Relaxed structures: NiTaO4

One point defect at a time was put into NiTaO4: O vacancy (next to 2 Ni and 1 Ta); Ta vacancy; H interstitial. The perfect cell has 36 atoms. Its lattice was held, and the atoms relaxed.

NiTaO4 (I41md), spin-polarized, relaxed in PBEsol:
{"group": "I4_1md", "cell": {"a": 6.561, "c": 5.833}, "sites": [["Ni", "4a", 0, 0, 0.9996], ["O", "8b", 0, 0.3032, 0.0044], ["O", "8b", 0, 0.3036, 0.4933], ["Ta", "4a", 0, 0, 0.5077]]}

A neutral O vacancy (next to 2 Ni and 1 Ta) in NiTaO4 (I41md), 36-atom cell, spin-polarized, relaxed in PBEsol:
35
Lattice="0 6.5612 0 6.5612 0 0 -3.2806 -3.2806 -8.7497" pbc="T T T"
O 3.281 -1.896 -8.691
Ni 3.281 0.026 -8.708
O 3.281 1.938 -8.67
Ni 0 -0.007 -7.386
O -1.886 0.072 -7.254
O 1.886 0.072 -7.254
Ta 3.281 3.322 -7.327
O -1.267 3.275 -7.221
O 1.267 3.275 -7.221
O 0 -1.095 -5.946
Ta 3.281 0.062 -5.919
O 3.281 -1.941 -5.801
O 3.281 2.034 -5.768
Ni 0 3.458 -5.825
O 1.924 0.028 -4.413
O 4.638 0.028 -4.413
O -1.252 3.338 -4.425
O 1.252 3.338 -4.425
Ni 3.281 3.333 -4.384
Ta 0 -0.341 -4.204
O 0 1.174 -2.971
O 3.281 1.988 -2.995
O 3.281 4.621 -2.964
Ni 3.281 0.026 -2.939
Ta 0 3.078 -2.941
O 0 5.122 -2.748
Ta 3.281 3.283 -1.568
O 1.301 3.228 -1.479
O 5.26 3.228 -1.479
Ni 0 -0.023 -1.358
O 1.935 -0.023 -1.44
O 4.627 -0.023 -1.44
Ta 3.281 -0.014 -0.073
O 3.281 1.947 -0.081
O 3.281 4.548 -0.002

A neutral O vacancy (next to 2 Ni and 1 Ta) in NiTaO4 (I41md), 36-atom cell, spin-polarized, relaxed in r2SCAN:
35
Lattice="0 6.5904 0 6.5904 0 0 -3.2952 -3.2952 -8.7881" pbc="T T T"
Ni 3.295 0.039 -8.751
O 3.295 -1.914 -8.704
O 3.295 1.978 -8.699
Ni 0 -0.024 -7.417
Ta 3.295 3.351 -7.351
O -1.913 0.072 -7.277
O 1.913 0.072 -7.277
O -1.272 3.288 -7.255
O 1.272 3.288 -7.255
O 0 -1.12 -5.947
Ta 3.295 0.068 -5.929
Ni 0 3.502 -5.862
O 3.295 -1.949 -5.812
O 3.295 2.043 -5.792
O -1.235 3.333 -4.456
O 1.235 3.333 -4.456
O 1.914 0.044 -4.446
O 4.676 0.044 -4.446
Ni 3.295 3.339 -4.407
Ta 0 -0.335 -4.215
Ni 3.295 0.028 -2.959
O 0 1.178 -2.97
O 3.295 2.029 -3.016
O 3.295 4.607 -2.992
Ta 0 3.08 -2.939
O 0 5.137 -2.79
Ta 3.295 3.302 -1.567
O 1.315 3.245 -1.508
O 5.275 3.245 -1.508
Ni 0 -0.026 -1.359
O 1.956 -0.032 -1.439
O 4.635 -0.032 -1.439
Ta 3.295 -0.012 -0.082
O 3.295 1.955 -0.071
O 3.295 4.565 -0.004

A neutral Ta vacancy in NiTaO4 (I41md), 36-atom cell, spin-polarized, relaxed in PBEsol:
35
Lattice="0 6.5612 0 6.5612 0 0 -3.2806 -3.2806 -8.7497" pbc="T T T"
O -0.012 -1.243 -8.725
O -0.012 1.25 -8.726
Ta -0.006 3.283 -8.605
O -1.968 0.004 -7.328
Ni -0.014 0.003 -7.299
O 1.941 0.004 -7.328
O -1.255 3.284 -7.192
O 1.231 3.284 -7.186
O -0.014 -1.273 -5.857
Ta 3.267 0.002 -5.866
O -0.014 1.279 -5.857
Ni -0.015 3.283 -5.854
O 3.267 -1.916 -5.658
O 3.267 1.922 -5.659
Ni 3.267 3.283 -4.459
Ta -0.015 0.003 -4.379
O -1.374 3.283 -4.395
O 1.346 3.283 -4.394
O 1.964 0.004 -4.273
O 4.569 0.003 -4.272
Ta -0.013 3.283 -3.017
Ni 3.265 0.003 -2.891
O -0.013 1.302 -2.862
O 3.266 1.94 -2.932
O 3.265 4.628 -2.93
O -0.012 5.264 -2.862
O 2.014 0.004 -1.467
O 4.519 0.004 -1.471
O 1.27 3.283 -1.472
Ta 3.267 3.283 -1.529
O 5.264 3.283 -1.473
Ni -0.009 0.003 -1.368
O -0.015 1.364 -0.158
O -0.014 5.204 -0.159
Ni 6.547 3.281 -0.018

A neutral H interstitial in NiTaO4 (I41md), 36-atom cell, spin-polarized, relaxed in PBEsol:
37
Lattice="0 6.5612 0 6.5612 0 0 -3.2806 -3.2806 -8.7497" pbc="T T T"
O 0.06 -1.277 -8.721
O -0.025 1.29 -8.72
H -1.767 -1.197 -7.407
O 2.045 0.022 -7.396
Ta 3.258 3.197 -7.355
O -1.947 -0.219 -7.342
Ni 0.093 0.025 -7.306
O 1.291 3.233 -7.257
O -1.288 3.398 -7.266
O 3.243 -1.994 -5.869
O 0.076 -1.278 -5.872
O -0.006 1.312 -5.878
O 3.366 1.899 -5.887
Ta 3.073 -0.053 -5.774
Ni 0.013 3.295 -5.845
O 4.528 -0.052 -4.407
Ta -0.122 0.026 -4.438
O 1.336 3.246 -4.422
O -1.292 3.303 -4.42
Ni 3.309 3.257 -4.395
O 1.917 0.021 -4.313
Ta 0.029 3.295 -3.003
Ni 3.274 -0.006 -2.871
O -0.037 1.29 -2.908
O 3.309 1.93 -2.913
O 3.264 4.621 -2.903
O 0.013 5.281 -2.911
Ta 3.303 3.274 -1.553
Ni 0.012 -0.008 -1.461
O 1.3 3.232 -1.46
O 5.281 3.306 -1.477
O 1.938 0.025 -1.435
O 4.64 -0.022 -1.443
Ta 3.295 -0.004 -0.084
Ni 0.01 3.242 -0.064
O 0.055 5.22 -0.051
O -0.01 1.264 -0.034
